Computed properties of Ca3Hf3Pb2C2 (P-4m2)

This crystal was modelled from Ca3Hf3Sn2C2 (P-4m2; itself made from Lu3SnC by substitution) by replacing Sn by Pb.

VASP relaxed the cell in r2SCAN, with PBE PAW potentials (C, Ca_sv, Hf_pv, Pb_d), a 520 eV cutoff, Gaussian smearing of 0.1 eV. A copy was also relaxed with PBEsol (VASP) and the machine-learned potential PET-MAD-S 1.6.

Computing times, on virtual CPUs of a shared Intel Xeon server
Method | k-points | One run
r2SCAN (VASP) | 7×7×4 | not given
r2SCAN (GPAW) | 7×7×4 | 3.7 min on 8 CPUs
PBEsol (VASP) | 7×7×4 | not given
SCAN (VASP) | 7×7×4 | not given
PET-MAD-S 1.6 | n/a | under 1 s on 1 CPU
One run is the wall time to compute the 10-atom cell from scratch, at fixed geometry with those k-points, plus any analysis of its bands, orbitals and charges, which differs between methods.

The formation energy's elemental references include diamond-cubic C. The density of states is a broadened average over interpolated bands, and can be 20% or more from the value at the Fermi level itself.

Method | Formation energy (eV/atom) | Volume per atom (Å³) | Density of states at E_F (states/eV per atom)
r2SCAN | −0.362 | 21.01 | 0.52
PBEsol | −0.284 | 20.48 | 0.53
PET-MAD-S 1.6 | −0.359 | 21.06 | n/a

It has no band gap in r2SCAN, and the states at the Fermi level are mainly Hf d.

At 0 K, PET-MAD-S 1.6 finds it unstable, with imaginary vibration at the zone centre (down to 111i cm⁻¹).

data_Ca3Hf3Pb2C2
_symmetry_space_group_name_H-M 'P-4m2'
_symmetry_Int_Tables_number 115
_cell_length_a 4.72
_cell_length_b 4.72
_cell_length_c 9.43
_cell_angle_alpha 90
_cell_angle_beta 90
_cell_angle_gamma 90
loop_
_atom_site_label
_atom_site_fract_x
_atom_site_fract_y
_atom_site_fract_z
C1 0.5 0.5 0.2328
Ca1 0 0.5 0.2544
Ca2 0.5 0.5 0.5
Pb1 0 0 0
Pb2 0 0 0.5
Hf1 0.5 0 0.2338
Hf2 0.5 0.5 0